Na6Mn2O5 (P42/mnm)

The starting structure is that of K6Co2O5 (P42/mnm), with Co replaced by Mn, and K replaced by Na.

Method
VASP relaxed the atoms and the lattice in PBE+U, with PBE PAW potentials (O, Na_pv, Mn_pv), a 520 eV cutoff, Gaussian smearing of 0.05 eV, U = 3.9 eV on Mn d and 4×4×2 k-points along the computed cell's own vectors. r2SCAN was run once at that geometry, with no U, from the same starting spins. The spins are collinear and spin–orbit coupling is left out, so no moment has an orbital part. An atom's moment is the part within a sphere round it, so the atoms' moments needn't add up to the cell's. In a test, such moments on V to Ni lay typically 0.2 to 0.4 μB from measured ordered moments. In a test, a search of spin orders like the one below ended with antiparallel spins for three in four known antiferromagnets, and with parallel ones for seven in eight ferromagnets.

Computing times, on virtual CPUs of a shared server
Method | k-points | Work | Runs | Total CPU time
PBE+U (VASP) | 4×4×2 | 1 cell of 26 atoms, relaxed | 7 | 7.1 h
r2SCAN (VASP) | 4×4×2 | 1 cell of 26 atoms, fixed geometry | 1 | 58 min
A total includes any relaxation, mostly from another method's geometry, and further runs for band edges, spin states, other properties or references, whose cells and meshes can differ.

A machine-learned potential finds that the relaxed structure, once disturbed, distorts and gains about 57 meV per atom or more. In a metal, r2SCAN tends to overstate moments. The PBE+U formation energy is against the pure elements, each relaxed by the same method but with no U on Mn. It includes the fitted corrections of Wang et al. (2021) that the Materials Project uses: −0.687 eV for each O and −1.668 eV for each Mn. In a test on known compounds, such values lay typically 0.05 eV per atom from measured enthalpies, and over 0.18 in one case of ten. It doesn't show whether the crystal is stable against other compounds.

Structure
The crystal is tetragonal (P42/mnm). Its 26-atom cell in extended XYZ format, in Å:
26
Lattice="6.1884 0 0 0 6.1884 0 0 0 10.9674" pbc="T T T"
O 0 0 5.484
O 3.094 3.094 0
O 4.817 4.817 1.8
O 4.466 1.723 3.683
O 4.817 4.817 9.167
O 4.466 1.723 7.284
O 1.372 1.372 1.8
O 1.372 1.372 9.167
O 1.723 4.466 7.284
O 1.723 4.466 3.683
Na 3.094 3.094 8.504
Na 0 0 3.02
Na 0 0 7.947
Na 3.094 3.094 2.464
Na 4.849 1.339 0
Na 1.339 4.849 0
Na 1.755 1.755 5.484
Na 4.434 4.434 5.484
Na 3.094 0 8.226
Na 0 3.094 2.742
Na 0 3.094 8.226
Na 3.094 0 2.742
Mn 1.389 4.8 5.484
Mn 4.483 4.483 0
Mn 4.8 1.389 5.484
Mn 1.706 1.706 0

Spin moments in μB, in the same order of atoms:
PBE+U: −0.05 0.05 −0.01 0.01 −0.01 0.01 −0.01 −0.01 0.01 0.01 0.00 0.00 0.00 0.00 0.02 0.02 −0.02 −0.02 0.00 0.00 0.00 0.00 3.98 −3.98 3.98 −3.98
r2SCAN: 0.00 0.00 −0.06 0.06 −0.06 0.06 −0.06 −0.06 0.06 0.06 0.00 0.00 0.00 0.00 0.01 0.01 −0.01 −0.01 0.00 0.00 0.00 0.00 3.73 −3.73 3.73 −3.73

Results
Net spin moment of the 26-atom cell: PBE+U gives 0.00 μB, r2SCAN gives 0.00 μB
Formation energy: PBE+U gives −1.523 eV/atom
Volume: PBE+U gives 16.15 Å³ per atom

In PBE+U the state given has antiparallel spins that cancel, and no gap or one of under 0.1 eV. Its spins started with sizes of 5 μB on Mn. The crystal was first relaxed from a start with parallel spins, and two other patterns of signs were then tried at that geometry. The lower lay 2 meV per atom of Mn below the first state, so it was relaxed in its turn and is the one given. The first had parallel spins, with a net moment of 16.08 μB for this cell. So small a difference leaves the true order open. The relaxation kept the symmetry of the atoms and their starting spins. Any distortions of under 0.02 Å were then averaged out.